Relaxed structures: HfTaNbC3

Films of HfTaNbC3 were cut with (010) or (100) faces. Each has the bulk's composition, and bare surfaces. Indices refer to the conventional cell of the ordered crystal (Imm2). The in-plane lattice was held at the bulk's, and all atoms relaxed.

The (100) surface of HfTaNbC3 (Imm2), 9.5 Å film, relaxed in r2SCAN:
36
Lattice="4.5239 0 0 0 9.5917 0 0 0 20.9411" pbc="T T F"
Hf 2.262 1.6 6.505
C 0 4.764 6.484
C 0 8.037 6.508
C 0 1.596 6.565
Ta 2.262 4.809 6.68
Nb 2.262 7.97 6.672
Ta 0 0.005 7.976
C 2.262 0.005 8.01
Nb 0 3.185 7.959
C 2.262 3.222 8.011
Hf 0 6.395 8.039
C 2.262 6.358 8.056
C 0 1.571 9.67
Hf 2.262 1.607 9.661
C 0 4.784 9.698
Ta 2.262 4.807 9.71
C 0 8.026 9.691
Nb 2.262 7.993 9.657
Ta 0 0.011 11.231
C 2.262 9.579 11.243
Nb 0 3.197 11.285
C 2.262 3.23 11.25
Hf 0 6.403 11.281
C 2.262 6.367 11.271
C 0 1.562 12.885
Hf 2.262 1.599 12.902
C 0 4.8 12.931
C 0 8.018 12.93
Ta 2.262 4.801 12.965
Nb 2.262 7.981 12.982
Ta 0 0.013 14.261
Nb 0 3.174 14.269
C 2.262 3.241 14.434
Hf 0 6.396 14.436
C 2.262 6.392 14.376
C 2.262 9.56 14.457

The (100) surface of HfTaNbC3 (Imm2), 9.5 Å film, relaxed in PBEsol:
36
Lattice="4.4949 0 0 0 9.5321 0 0 0 20.9411" pbc="T T F"
Hf 2.247 1.593 6.538
C 0 4.735 6.496
C 0 7.986 6.518
C 0 1.586 6.581
Ta 2.247 4.775 6.698
Nb 2.247 7.926 6.693
Ta 0 0.007 8.013
C 2.247 0 8.038
Nb 0 3.165 8.002
C 2.247 3.199 8.04
C 2.247 6.327 8.073
Hf 0 6.355 8.056
C 0 1.567 9.672
Hf 2.247 1.596 9.668
C 0 4.749 9.693
Ta 2.247 4.774 9.704
Nb 2.247 7.941 9.669
C 0 7.975 9.688
Ta 0 0.008 11.237
C 2.247 9.515 11.248
Nb 0 3.175 11.272
C 2.247 3.209 11.253
C 2.247 6.333 11.269
Hf 0 6.362 11.273
C 0 1.561 12.868
Hf 2.247 1.589 12.885
C 0 4.766 12.903
Ta 2.247 4.773 12.928
Nb 2.247 7.931 12.939
C 0 7.966 12.901
Ta 0 0.009 14.243
Nb 0 3.16 14.248
C 2.247 3.22 14.423
Hf 0 6.359 14.403
C 2.247 6.352 14.36
C 2.247 9.501 14.445
